Relaxed structures: SrRhGe3

Hydrostatic pressure was applied to SrRhGe3. The atoms and the lattice relaxed at each pressure.

SrRhGe3 (I4mm), relaxed in AM05 (VASP):
{"group": "I4mm", "cell": {"a": 4.428, "c": 10.094}, "sites": [["Ge", "2a", 0, 0, 0.41], ["Ge", "4b", 0, 0.5, 0.2523], ["Rh", "2a", 0, 0, 0.6483], ["Sr", "2a", 0, 0, 0.9993]]}

SrRhGe3 (I4mm), relaxed in vdW-DF2 (VASP):
{"group": "I4mm", "cell": {"a": 4.674, "c": 10.495}, "sites": [["Ge", "2a", 0, 0, 0.4112], ["Ge", "4b", 0, 0.5, 0.2515], ["Rh", "2a", 0, 0, 0.6482], ["Sr", "2a", 0, 0, 0.9999]]}

SrRhGe3 (I4mm), relaxed in r2SCAN+SOC (our DFT code):
{"group": "I4mm", "cell": {"a": 4.459, "c": 10.124}, "sites": [["Ge", "2a", 0, 0, 0.4091], ["Ge", "4b", 0, 0.5, 0.2526], ["Rh", "2a", 0, 0, 0.6486], ["Sr", "2a", 0, 0, 0.9994]]}

SrRhGe3 (I4mm), at 2.5 GPa, relaxed in r2SCAN (our DFT code):
{"group": "I4mm", "cell": {"a": 4.416, "c": 10.054}, "sites": [["Ge", "2a", 0, 0, 0.4085], ["Ge", "4b", 0, 0.5, 0.2531], ["Rh", "2a", 0, 0, 0.6479], ["Sr", "2a", 0, 0, 0.9997]]}

SrRhGe3 (I4mm), at 2.5 GPa, relaxed in PBEsol (our DFT code):
{"group": "I4mm", "cell": {"a": 4.384, "c": 10.0}, "sites": [["Ge", "2a", 0, 0, 0.4087], ["Ge", "4b", 0, 0.5, 0.2532], ["Rh", "2a", 0, 0, 0.6476], ["Sr", "2a", 0, 0, 0.9996]]}

SrRhGe3 (I4mm), at 2.5 GPa, relaxed in vdW-DF2 (VASP):
{"group": "I4mm", "cell": {"a": 4.611, "c": 10.374}, "sites": [["Ge", "2a", 0, 0, 0.4097], ["Ge", "4b", 0, 0.5, 0.2522], ["Rh", "2a", 0, 0, 0.6476], ["Sr", "2a", 0, 0, 0.0005]]}

SrRhGe3 (I4mm), at 2.5 GPa, relaxed in r2SCAN+SOC (our DFT code):
{"group": "I4mm", "cell": {"a": 4.416, "c": 10.051}, "sites": [["Ge", "2a", 0, 0, 0.4084], ["Ge", "4b", 0, 0.5, 0.2531], ["Rh", "2a", 0, 0, 0.6479], ["Sr", "2a", 0, 0, 0.9997]]}

SrRhGe3 (I4mm), at 2.5 GPa, relaxed in HSE06 (our DFT code):
{"group": "I4mm", "cell": {"a": 4.404, "c": 10.052}, "sites": [["Ge", "2a", 0, 0, 0.4103], ["Ge", "4b", 0, 0.5, 0.2523], ["Rh", "2a", 0, 0, 0.6483], ["Sr", "2a", 0, 0, 0.9992]]}

SrRhGe3 (I4mm), at 5 GPa, relaxed in r2SCAN (our DFT code):
{"group": "I4mm", "cell": {"a": 4.378, "c": 9.987}, "sites": [["Ge", "2a", 0, 0, 0.4079], ["Ge", "4b", 0, 0.5, 0.2535], ["Rh", "2a", 0, 0, 0.6474], ["Sr", "2a", 0, 0, 0]]}

SrRhGe3 (I4mm), at 5 GPa, relaxed in PBEsol (our DFT code):
{"group": "I4mm", "cell": {"a": 4.346, "c": 9.942}, "sites": [["Ge", "2a", 0, 0, 0.4083], ["Ge", "4b", 0, 0.5, 0.2537], ["Rh", "2a", 0, 0, 0.6469], ["Sr", "2a", 0, 0, 0.9998]]}

SrRhGe3 (I4mm), at 5 GPa, relaxed in vdW-DF2 (VASP):
{"group": "I4mm", "cell": {"a": 4.556, "c": 10.276}, "sites": [["Ge", "2a", 0, 0, 0.4087], ["Ge", "4b", 0, 0.5, 0.2529], ["Rh", "2a", 0, 0, 0.6469], ["Sr", "2a", 0, 0, 0.0009]]}

SrRhGe3 (I4mm), at 5 GPa, relaxed in r2SCAN+SOC (our DFT code):
{"group": "I4mm", "cell": {"a": 4.378, "c": 9.988}, "sites": [["Ge", "2a", 0, 0, 0.4079], ["Ge", "4b", 0, 0.5, 0.2536], ["Rh", "2a", 0, 0, 0.6473], ["Sr", "2a", 0, 0, 0]]}

SrRhGe3 (I4mm), at 5 GPa, relaxed in HSE06 (our DFT code):
{"group": "I4mm", "cell": {"a": 4.365, "c": 9.994}, "sites": [["Ge", "2a", 0, 0, 0.4099], ["Ge", "4b", 0, 0.5, 0.2527], ["Rh", "2a", 0, 0, 0.6477], ["Sr", "2a", 0, 0, 0.9993]]}

SrRhGe3 (I4mm), at 7.5 GPa, relaxed in r2SCAN (our DFT code):
{"group": "I4mm", "cell": {"a": 4.343, "c": 9.931}, "sites": [["Ge", "2a", 0, 0, 0.4074], ["Ge", "4b", 0, 0.5, 0.254], ["Rh", "2a", 0, 0, 0.6468], ["Sr", "2a", 0, 0, 0.0001]]}

SrRhGe3 (I4mm), at 7.5 GPa, relaxed in PBEsol (our DFT code):
{"group": "I4mm", "cell": {"a": 4.311, "c": 9.888}, "sites": [["Ge", "2a", 0, 0, 0.4079], ["Ge", "4b", 0, 0.5, 0.2541], ["Rh", "2a", 0, 0, 0.6464], ["Sr", "2a", 0, 0, 0.9999]]}

SrRhGe3 (I4mm), at 7.5 GPa, relaxed in vdW-DF2 (VASP):
{"group": "I4mm", "cell": {"a": 4.509, "c": 10.192}, "sites": [["Ge", "2a", 0, 0, 0.4078], ["Ge", "4b", 0, 0.5, 0.2534], ["Rh", "2a", 0, 0, 0.6464], ["Sr", "2a", 0, 0, 0.0012]]}

SrRhGe3 (I4mm), at 7.5 GPa, relaxed in r2SCAN+SOC (our DFT code):
{"group": "I4mm", "cell": {"a": 4.343, "c": 9.931}, "sites": [["Ge", "2a", 0, 0, 0.4074], ["Ge", "4b", 0, 0.5, 0.254], ["Rh", "2a", 0, 0, 0.6468], ["Sr", "2a", 0, 0, 0.0001]]}

SrRhGe3 (I4mm), at 7.5 GPa, relaxed in HSE06 (our DFT code):
{"group": "I4mm", "cell": {"a": 4.328, "c": 9.948}, "sites": [["Ge", "2a", 0, 0, 0.4095], ["Ge", "4b", 0, 0.5, 0.2532], ["Rh", "2a", 0, 0, 0.6472], ["Sr", "2a", 0, 0, 0.9993]]}

SrRhGe3 (I4mm), at 10 GPa, relaxed in r2SCAN (our DFT code):
{"group": "I4mm", "cell": {"a": 4.312, "c": 9.881}, "sites": [["Ge", "2a", 0, 0, 0.407], ["Ge", "4b", 0, 0.5, 0.2543], ["Rh", "2a", 0, 0, 0.6463], ["Sr", "2a", 0, 0, 0.0003]]}

SrRhGe3 (I4mm), at 10 GPa, relaxed in PBEsol (our DFT code):
{"group": "I4mm", "cell": {"a": 4.28, "c": 9.841}, "sites": [["Ge", "2a", 0, 0, 0.4075], ["Ge", "4b", 0, 0.5, 0.2545], ["Rh", "2a", 0, 0, 0.6459], ["Sr", "2a", 0, 0, 0]]}

SrRhGe3 (I4mm), at 10 GPa, relaxed in AM05 (VASP):
{"group": "I4mm", "cell": {"a": 4.284, "c": 9.858}, "sites": [["Ge", "2a", 0, 0, 0.4083], ["Ge", "4b", 0, 0.5, 0.2541], ["Rh", "2a", 0, 0, 0.6461], ["Sr", "2a", 0, 0, 0.9998]]}

SrRhGe3 (I4mm), at 10 GPa, relaxed in vdW-DF2 (VASP):
{"group": "I4mm", "cell": {"a": 4.467, "c": 10.121}, "sites": [["Ge", "2a", 0, 0, 0.4071], ["Ge", "4b", 0, 0.5, 0.254], ["Rh", "2a", 0, 0, 0.6458], ["Sr", "2a", 0, 0, 0.0015]]}

SrRhGe3 (I4mm), at 10 GPa, relaxed in r2SCAN+SOC (our DFT code):
{"group": "I4mm", "cell": {"a": 4.312, "c": 9.881}, "sites": [["Ge", "2a", 0, 0, 0.407], ["Ge", "4b", 0, 0.5, 0.2544], ["Rh", "2a", 0, 0, 0.6463], ["Sr", "2a", 0, 0, 0.0003]]}

SrRhGe3 (I4mm), at 10 GPa, relaxed in HSE06 (our DFT code):
{"group": "I4mm", "cell": {"a": 4.294, "c": 9.91}, "sites": [["Ge", "2a", 0, 0, 0.4092], ["Ge", "4b", 0, 0.5, 0.2536], ["Rh", "2a", 0, 0, 0.6466], ["Sr", "2a", 0, 0, 0.9993]]}
